Relaxed structures: Mg2ZnO3

One point defect at a time was put into Mg2ZnO3: O vacancy (next to 4 Mg and 2 Zn); O vacancy (next to 5 Mg and 1 Zn); O vacancy (next to 3 Mg and 3 Zn). The perfect cell has 24 atoms. Its lattice was held, and the atoms relaxed.

A neutral O vacancy (next to 4 Mg and 2 Zn) in Mg2ZnO3 (P21/m), 24-atom cell, relaxed in PBEsol:
23
Lattice="-5.1741 2.9963 -0.0031 5.1741 2.9963 0.0031 -0.0043 -2.9963 -7.3289" pbc="T T T"
Mg 1.299 -2.208 -7.265
Mg 1.299 0.709 -7.265
O -2.127 0.743 -6.186
O 3.047 0.756 -6.182
O 0.454 2.247 -6.158
O 0.42 -0.749 -6.107
Mg -0.457 0.744 -4.898
Mg 4.718 0.754 -4.894
Zn -2.996 2.247 -4.866
Zn 2.175 2.247 -4.84
O -1.228 2.247 -3.753
O -1.314 -0.749 -3.695
O 1.249 0.737 -3.674
O 1.249 3.758 -3.674
Mg 0.308 -0.749 -2.506
Mg 0.459 2.247 -2.453
Zn -2.269 0.943 -2.323
Zn -2.269 3.551 -2.323
O -0.344 0.74 -1.211
O 2.157 2.247 -1.197
O -0.344 3.755 -1.211
Mg 3.903 2.247 -0.052
Mg -1.231 2.247 -0.014

A neutral O vacancy (next to 5 Mg and 1 Zn) in Mg2ZnO3 (P21/m), 24-atom cell, relaxed in PBEsol:
23
Lattice="-5.1741 2.9963 -0.0031 5.1741 2.9963 0.0031 -0.0043 -2.9963 -7.3289" pbc="T T T"
Mg -3.876 0.749 -7.267
Mg 1.271 0.749 -7.322
O 0.364 -0.755 -6.157
O 0.364 2.253 -6.157
O -2.16 0.749 -6.132
O 2.994 0.749 -6.147
Mg -0.456 0.749 -4.896
Mg 4.706 0.749 -4.925
Zn -3.022 2.23 -4.85
Zn 2.153 2.264 -4.847
O -1.277 -0.761 -3.698
O 1.241 0.749 -3.662
O -1.277 2.259 -3.698
O 1.233 3.745 -3.728
Mg -4.678 2.177 -2.497
Mg 0.496 2.318 -2.494
Zn 3.007 0.749 -2.447
Zn -1.736 0.749 -2.204
O 2.074 2.207 -1.184
O -3.1 2.288 -1.187
O -0.43 3.745 -1.23
Mg 3.82 2.211 -0.002
Mg -1.354 2.284 -0.005

A neutral O vacancy (next to 3 Mg and 3 Zn) in Mg2ZnO3 (P21/m), 24-atom cell, relaxed in PBEsol:
23
Lattice="-5.1741 2.9963 -0.0031 5.1741 2.9963 0.0031 -0.0043 -2.9963 -7.3289" pbc="T T T"
Mg 1.303 0.731 -7.291
Mg -3.871 0.767 -7.294
O 0.394 -0.749 -6.162
O 3.022 0.746 -6.113
O -2.152 0.752 -6.116
O 0.37 2.247 -6.105
Mg -0.407 0.678 -4.965
Mg 4.767 0.82 -4.962
Zn 2.117 2.247 -4.869
Zn -2.769 2.247 -4.673
O -1.303 -0.749 -3.692
O 1.149 0.786 -3.652
O 1.149 3.709 -3.652
Zn -2.118 0.861 -2.526
Zn -2.118 3.634 -2.526
Mg 0.402 -0.749 -2.429
Mg 0.521 2.247 -2.363
O -0.431 0.761 -1.221
O -3.084 2.247 -1.154
O 2.17 2.247 -1.207
O -0.431 3.733 -1.221
Mg -1.319 2.247 -0.038
Mg 3.855 2.247 -0.038
